Crystal record: Ca4Zn2As2BiSb (Cm)

This crystal was built from Ca2MgAsSb (Cmc21) by replacing 50% of the Sb by Bi in an ordered pattern, then replacing Mg by Zn.

How was it computed?
r2SCAN: meta-GGA DFT (VASP), gave the structure
HSE06: hybrid DFT (VASP), at the r2SCAN geometry
PBEsol: plane-wave DFT (VASP), relaxed for itself

Computing times, on virtual CPUs of a shared Intel Xeon server
Method | k-points | One run
r2SCAN (VASP) | 6×4×6 | 3.5 min on 8 CPUs
PBEsol (VASP) | 6×4×6 | 2.9 min on 2 CPUs
mBEEF (VASP) | 6×4×6 | 7.8 min on 4 CPUs
PBE0 (VASP) | 3×2×3 | 3.2 min on 8 CPUs
HSE06 (VASP) | 3×2×3 | 3.8 min on 8 CPUs
One run is the wall time to compute the 10-atom cell from scratch, at fixed geometry with those k-points, plus any analysis of its bands, orbitals and charges, which differs between methods.

Spin-orbit coupling is left out of the properties listed below, though the crystal holds Bi and Sb.

What does the calculation predict?
Property | Method and value
Band gap (eV) | r2SCAN gives 0.66, HSE06 gives 0.96, PBEsol gives 0.32
Formation energy (eV/atom) | r2SCAN gives −0.999, PBEsol gives −0.846
Volume per atom (Å³) | r2SCAN gives 26.54, PBEsol gives 25.63
Harmonic-mean electron mass (m_e) | r2SCAN gives 0.147

In r2SCAN the gap is direct; the conduction edge is mainly Zn s and As s. PBE0 typically makes a semiconductor's gap 0.5 eV too wide. The hybrid PBE0 in the program VASP disagrees on the band gap, giving 1.51 eV.

What is known of its stability?
At 0 K, the machine-learned potential PET-OMAD-S+D3(BJ) finds no imaginary vibration in a supercell of 20 atoms.

Where are the atoms?
The crystal is monoclinic (Cm). Its primitive cell in extended XYZ format, in Å:
10
Lattice="0 -4.3522 0 -7.5791 0 -0.0072 -0.0469 -2.1761 -8.0449" pbc="T T T"
Zn -5.09 -2.176 -1.48
Zn -1.282 -4.352 -6.543
Ca -3.871 -2.176 -7.523
Ca -0.022 -4.352 -0.491
Ca -6.657 -2.176 -4.53
Ca -2.877 -4.352 -3.547
As -1.916 -2.176 -5.366
As -5.7 -4.352 -2.689
Bi -2.215 -2.176 -1.231
Sb -6.063 -4.352 -6.858